Relaxed structures: Zr2GeSiO8

In Zr2GeSiO8, every Zr atom was replaced by Sn or Hf. Each began in the structure of Zr2GeSiO8, and the atoms and the lattice relaxed within its symmetry.

Sn2GeSiO8 (I-4), relaxed in PBE (SIESTA):
{"group": "I-4", "cell": {"a": 4.832, "c": 10.926}, "sites": [["Ge", "2d", 0, 0.5, 0.75], ["O", "8g", 0.1767, 0.2446, 0.0786], ["O", "8g", 0.1772, 0.7745, 0.668], ["Si", "2a", 0, 0, 0], ["Sn", "2b", 0, 0, 0.5], ["Sn", "2c", 0, 0.5, 0.25]]}
